Relaxed structures: Ta2W3C5

The amount of Nb in Ta2W3C5 was varied, by putting it in place of one Ta atom in cells of 40 and 20 atoms. In each cell the atoms and the lattice relaxed.

Ta2W3C5 (P-6m2), relaxed in r2SCAN-L (VASP):
{"group": "P-6m2", "cell": {"a": 2.97, "c": 14.329}, "sites": [["C", "1f", "2/3", "1/3", 0.5], ["C", "2i", "2/3", "1/3", 0.0982], ["C", "2i", "2/3", "1/3", 0.2931], ["Ta", "2g", 0, 0, 0.3994], ["W", "1a", 0, 0, 0], ["W", "2g", 0, 0, 0.1983]]}

Ta2W3C5 (P-6m2), relaxed in r2SCAN+SOC (our DFT code):
{"group": "P-6m2", "cell": {"a": 2.958, "c": 14.252}, "sites": [["C", "1f", "2/3", "1/3", 0.5], ["C", "2i", "2/3", "1/3", 0.0982], ["C", "2i", "2/3", "1/3", 0.2931], ["Ta", "2g", 0, 0, 0.3993], ["W", "1a", 0, 0, 0], ["W", "2g", 0, 0, 0.1983]]}

Ta2W3C5 (P-6m2), relaxed in HSE06 (our DFT code):
{"group": "P-6m2", "cell": {"a": 2.947, "c": 14.219}, "sites": [["C", "1f", "2/3", "1/3", 0.5], ["C", "2i", "2/3", "1/3", 0.0982], ["C", "2i", "2/3", "1/3", 0.2931], ["Ta", "2g", 0, 0, 0.3993], ["W", "1a", 0, 0, 0], ["W", "2g", 0, 0, 0.1981]]}

Nb substituting for Ta in Ta2W3C5 (P-6m2), 12.5% Nb, relaxed in r2SCAN (our DFT code):
{"group": "P3m1", "cell": {"a": 5.918, "c": 14.269}, "sites": [["C", "1a", 0, 0, 0.0979], ["C", "1a", 0, 0, 0.2931], ["C", "1a", 0, 0, 0.4998], ["C", "1a", 0, 0, 0.707], ["C", "1a", 0, 0, 0.9019], ["C", "3d", 0, 0.5, 0.9019], ["C", "3d", 0.0013, 0.5007, 0.2928], ["C", "3d", 0.0015, 0.5007, 0.5003], ["C", "3d", 0.5001, 0.0001, 0.707], ["C", "3d", 0.5001, 0.0001, 0.0981], ["Nb", "1c", "2/3", "1/3", 0.3995], ["Ta", "1c", "2/3", "1/3", 0.6007], ["Ta", "3d", 0.1665, 0.3331, 0.6007], ["Ta", "3d", 0.1669, 0.3339, 0.3993], ["W", "1c", "2/3", "1/3", 0], ["W", "1c", "2/3", "1/3", 0.1983], ["W", "1c", "2/3", "1/3", 0.8018], ["W", "3d", 0.1666, 0.3332, 0.1982], ["W", "3d", 0.1667, 0.3333, 0], ["W", "3d", 0.1667, 0.3334, 0.8018]]}

Nb substituting for Ta in Ta2W3C5 (P-6m2), 12.5% Nb, relaxed in PBEsol (our DFT code):
{"group": "P3m1", "cell": {"a": 5.884, "c": 14.23}, "sites": [["C", "1a", 0, 0, 0.0981], ["C", "1a", 0, 0, 0.2932], ["C", "1a", 0, 0, 0.4999], ["C", "1a", 0, 0, 0.7069], ["C", "1a", 0, 0, 0.9019], ["C", "3d", 0.001, 0.5005, 0.293], ["C", "3d", 0.0011, 0.5006, 0.5002], ["C", "3d", 0.5, 0, 0.9018], ["C", "3d", 0.5, 0.0001, 0.7069], ["C", "3d", 0.5001, 0.0001, 0.0982], ["Nb", "1c", "2/3", "1/3", 0.3993], ["Ta", "1c", "2/3", "1/3", 0.6007], ["Ta", "3d", 0.1666, 0.3332, 0.6008], ["Ta", "3d", 0.1668, 0.3337, 0.3992], ["W", "1c", "2/3", "1/3", 0], ["W", "1c", "2/3", "1/3", 0.1983], ["W", "1c", "2/3", "1/3", 0.8018], ["W", "3d", 0.1666, 0.3332, 0.1981], ["W", "3d", 0.1667, 0.3333, 0], ["W", "3d", 0.1667, 0.3333, 0.8018]]}

Nb substituting for Ta in Ta2W3C5 (P-6m2), 12.5% Nb, relaxed in r2SCAN-L (VASP):
{"group": "P3m1", "cell": {"a": 5.938, "c": 14.334}, "sites": [["C", "1a", 0, 0, 0.098], ["C", "1a", 0, 0, 0.2932], ["C", "1a", 0, 0, 0.4998], ["C", "1a", 0, 0, 0.7069], ["C", "1a", 0, 0, 0.9019], ["C", "3d", 0.0011, 0.5006, 0.293], ["C", "3d", 0.0012, 0.5006, 0.5002], ["C", "3d", 0.5, 0, 0.9018], ["C", "3d", 0.5001, 0.0001, 0.7068], ["C", "3d", 0.5001, 0.0001, 0.0982], ["Nb", "1c", "2/3", "1/3", 0.3995], ["Ta", "1c", "2/3", "1/3", 0.6005], ["Ta", "3d", 0.1666, 0.3331, 0.6007], ["Ta", "3d", 0.1669, 0.3338, 0.3993], ["W", "1c", "2/3", "1/3", 0.0001], ["W", "1c", "2/3", "1/3", 0.1984], ["W", "1c", "2/3", "1/3", 0.8017], ["W", "3d", 0.1666, 0.3332, 0.1983], ["W", "3d", "1/6", "1/3", 0], ["W", "3d", 0.1667, 0.3334, 0.8017]]}

Nb substituting for Ta in Ta2W3C5 (P-6m2), 12.5% Nb, relaxed in r2SCAN+SOC (our DFT code):
{"group": "P3m1", "cell": {"a": 5.916, "c": 14.258}, "sites": [["C", "1a", 0, 0, 0.098], ["C", "1a", 0, 0, 0.2932], ["C", "1a", 0, 0, 0.4999], ["C", "1a", 0, 0, 0.7069], ["C", "1a", 0, 0, 0.9018], ["C", "3d", 0.0013, 0.5007, 0.2929], ["C", "3d", 0.0014, 0.5007, 0.5003], ["C", "3d", 0.5, 0, 0.9018], ["C", "3d", 0.5001, 0.0001, 0.0982], ["C", "3d", 0.5001, 0.0001, 0.7068], ["Nb", "1c", "2/3", "1/3", 0.3995], ["Ta", "1c", "2/3", "1/3", 0.6007], ["Ta", "3d", 0.1666, 0.3331, 0.6007], ["Ta", "3d", 0.1669, 0.3338, 0.3993], ["W", "1c", "2/3", "1/3", 0], ["W", "1c", "2/3", "1/3", 0.1983], ["W", "1c", "2/3", "1/3", 0.8017], ["W", "3d", 0.1666, 0.3333, 0.1983], ["W", "3d", 0.1667, 0.3333, 0], ["W", "3d", 0.1667, 0.3333, 0.8017]]}

Nb substituting for Ta in Ta2W3C5 (P-6m2), 12.5% Nb, relaxed in HSE06 (our DFT code):
{"group": "P3m1", "cell": {"a": 5.895, "c": 14.217}, "sites": [["C", "1a", 0, 0, 0.0981], ["C", "1a", 0, 0, 0.2931], ["C", "1a", 0, 0, 0.4999], ["C", "1a", 0, 0, 0.7069], ["C", "1a", 0, 0, 0.9018], ["C", "3d", 0, 0.5, 0.9018], ["C", "3d", 0.001, 0.5005, 0.5001], ["C", "3d", 0.001, 0.5005, 0.293], ["C", "3d", 0.5001, 0.0002, 0.0983], ["C", "3d", 0.5001, 0.0002, 0.7069], ["Nb", "1c", "2/3", "1/3", 0.3995], ["Ta", "1c", "2/3", "1/3", 0.6006], ["Ta", "3d", 0.1666, 0.3331, 0.6007], ["Ta", "3d", 0.1669, 0.3338, 0.3992], ["W", "1c", "2/3", "1/3", 0.0001], ["W", "1c", "2/3", "1/3", 0.1983], ["W", "1c", "2/3", "1/3", 0.8019], ["W", "3d", 0.1666, 0.3332, 0.1981], ["W", "3d", 0.1667, 0.3333, 0], ["W", "3d", 0.1667, 0.3334, 0.8018]]}

Nb substituting for Ta in Ta2W3C5 (P-6m2), 25% Nb, relaxed in r2SCAN (our DFT code):
20
Lattice="2.96 0 0 -1.48 2.5635 0 0 0 28.5317" pbc="T T T"
W 0 0 -0.002
C 1.48 0.854 1.396
W 0 0 2.826
C 1.48 0.854 4.168
Nb 0 0 5.697
C 1.48 0.854 7.143
Ta 0 0 8.571
C 1.48 0.854 10.09
W 0 0 11.441
C 1.48 0.854 12.868
W 0 0 14.268
C 1.48 0.854 15.667
W 0 0 17.094
C 1.48 0.854 18.446
Ta 0 0 19.963
C 1.48 0.854 21.398
Ta 0 0 22.834
C 1.48 0.854 24.352
W 0 0 25.703
C 1.48 0.854 27.13

Nb substituting for Ta in Ta2W3C5 (P-6m2), 25% Nb, relaxed in PBEsol (our DFT code):
20
Lattice="2.9426 0 0 -1.4713 2.5484 0 0 0 28.4543" pbc="T T T"
W 0 0 0
C 1.471 0.849 1.395
W 0 0 2.82
C 1.471 0.849 4.163
Nb 0 0 5.68
C 1.471 0.849 7.119
Ta 0 0 8.547
C 1.471 0.849 10.058
W 0 0 11.409
C 1.471 0.849 12.831
W 0 0 14.228
C 1.471 0.849 15.625
W 0 0 17.047
C 1.471 0.849 18.397
Ta 0 0 19.907
C 1.471 0.849 21.341
Ta 0 0 22.774
C 1.471 0.849 24.284
W 0 0 25.635
C 1.471 0.849 27.057

Nb substituting for Ta in Ta2W3C5 (P-6m2), 25% Nb, relaxed in r2SCAN-L (VASP):
20
Lattice="2.9697 0 0 -1.4848 2.5718 0 0 0 28.6599" pbc="T T T"
W 0 0 0
C 1.485 0.857 1.405
W 0 0 2.842
C 1.485 0.857 4.192
Nb 0 0 5.722
C 1.485 0.857 7.17
Ta 0 0 8.606
C 1.485 0.857 10.131
W 0 0 11.49
C 1.485 0.857 12.924
W 0 0 14.331
C 1.485 0.857 15.737
W 0 0 17.171
C 1.485 0.857 18.531
Ta 0 0 20.053
C 1.485 0.857 21.495
Ta 0 0 22.937
C 1.485 0.857 24.46
W 0 0 25.819
C 1.485 0.857 27.253

Nb substituting for Ta in Ta2W3C5 (P-6m2), 25% Nb, relaxed in r2SCAN+SOC (our DFT code):
20
Lattice="2.9589 0 0 -1.4795 2.5625 0 0 0 28.5133" pbc="T T T"
W 0 0 -0.003
C 1.479 0.854 1.395
W 0 0 2.823
C 1.479 0.854 4.166
Nb 0 0 5.694
C 1.479 0.854 7.139
Ta 0 0 8.566
C 1.479 0.854 10.082
W 0 0 11.434
C 1.479 0.854 12.86
W 0 0 14.259
C 1.479 0.854 15.658
W 0 0 17.085
C 1.479 0.854 18.437
Ta 0 0 19.95
C 1.479 0.854 21.385
Ta 0 0 22.819
C 1.479 0.854 24.333
W 0 0 25.685
C 1.479 0.854 27.111

Nb substituting for Ta in Ta2W3C5 (P-6m2), 25% Nb, relaxed in HSE06 (our DFT code):
20
Lattice="2.947 0 0 -1.4735 2.5522 0 0 0 28.4325" pbc="T T T"
W 0 0 0.003
C 1.474 0.851 1.398
W 0 0 2.821
C 1.474 0.851 4.164
Nb 0 0 5.677
C 1.474 0.851 7.11
Ta 0 0 8.536
C 1.474 0.851 10.047
W 0 0 11.398
C 1.474 0.851 12.819
W 0 0 14.215
C 1.474 0.851 15.612
W 0 0 17.032
C 1.474 0.851 18.382
Ta 0 0 19.893
C 1.474 0.851 21.324
Ta 0 0 22.757
C 1.474 0.851 24.267
W 0 0 25.617
C 1.474 0.851 27.038
